Trigonal Co3AuSb8 from first principles

The starting structure is that of Pd3AuSb8 (R-3), with Pd replaced by Co.

VASP relaxed the atoms and the lattice in PBE, with PBE PAW potentials (Co, Sb, Au), a 520 eV cutoff, Gaussian smearing of 0.1 eV and 4×4×4 k-points along the computed cell's own vectors. The spins are collinear and spin–orbit coupling is left out, so no moment has an orbital part. An atom's moment is the part within a sphere round it, so the atoms' moments needn't add up to the cell's.

Computing times, on virtual CPUs of a shared server
Method | k-points | Work | Runs | Total CPU time
PBE (VASP) | 4×4×4 | 1 cell of 12 atoms, relaxed | 7 | 5.2 h
A total includes any relaxation, mostly from another method's geometry, and further runs for band edges, spin states, other properties or references, whose cells and meshes can differ.

The PBE formation energy is against the pure elements, each relaxed by the same method, and has no fitted corrections. In a test on known compounds, such values lay typically 0.05 eV per atom from measured enthalpies, and over 0.18 in one case of ten. It doesn't show whether the crystal is stable against other compounds.

Property | Method and value
Net spin moment of the 12-atom cell | PBE gives 0.00 μB
Formation energy | PBE gives −0.106 eV/atom
Volume | PBE gives 21.61 Å³ per atom

In PBE the state given has no atom with a moment of 0.1 μB or more, and no gap or one of under 0.1 eV. Its spins started with sizes of 2.5 μB on Co. The crystal was first relaxed from a start with parallel spins, and two other patterns of signs were then tried at that geometry. Both ended with much the same moments as the first. An order that wasn't tried may lie lower. The relaxation kept the symmetry of the atoms and their starting spins. Any distortions of under 0.02 Å were then averaged out.

The crystal is trigonal (R-3). Its 12-atom cell in POSCAR format:
Co3AuSb8
1.0
4.5848 2.647 3.562
-4.5848 2.647 3.562
0 -5.2941 3.562
Co Sb Au
3 8 1
Direct
0 0 0.5
0.5 0 0
0 0.5 0
0.8654 0.8654 0.8654
0.3637 0.647 0.0971
0.0971 0.3637 0.647
0.647 0.0971 0.3637
0.1346 0.1346 0.1346
0.6363 0.353 0.9029
0.9029 0.6363 0.353
0.353 0.9029 0.6363
0.5 0.5 0.5

Spin moments in μB, in the same order of atoms:
PBE: 0.00 0.00 0.00 0.00 0.00 0.00 0.00 0.00 0.00 0.00 0.00 0.00